Relaxed structures: Cs2S

In Cs2S, every S atom was replaced by O, Se or Te. Each began in the structure of Cs2S, and the atoms and the lattice relaxed within its symmetry.

Cs2S (P63/mmc), unstable to distortion according to a learned potential, relaxed in PBE (Quantum ESPRESSO):
{"group": "P6_3/mmc", "cell": {"a": 5.851, "c": 8.096}, "sites": [["Cs", "2a", 0, 0, 0], ["Cs", "2d", "1/3", "2/3", 0.75], ["S", "2c", "1/3", "2/3", 0.25]]}

Cs2O (P63/mmc), unstable to distortion according to a learned potential, relaxed in PBE (Quantum ESPRESSO):
{"group": "P6_3/mmc", "cell": {"a": 4.971, "c": 9.066}, "sites": [["Cs", "2a", 0, 0, 0], ["Cs", "2d", "1/3", "2/3", 0.75], ["O", "2c", "1/3", "2/3", 0.25]]}

Cs2Te (P63/mmc), unstable to distortion according to a learned potential, relaxed in PBE (Quantum ESPRESSO):
{"group": "P6_3/mmc", "cell": {"a": 6.423, "c": 8.481}, "sites": [["Cs", "2a", 0, 0, 0], ["Cs", "2d", "1/3", "2/3", 0.75], ["Te", "2c", "1/3", "2/3", 0.25]]}

Cs2Se (P63/mmc), held on the lattice of Cs2S, relaxed in PBE (Quantum ESPRESSO):
{"group": "P6_3/mmc", "cell": {"a": 5.851, "c": 8.096}, "sites": [["Cs", "2a", 0, 0, 0], ["Cs", "2d", "1/3", "2/3", 0.75], ["Se", "2c", "1/3", "2/3", 0.25]]}
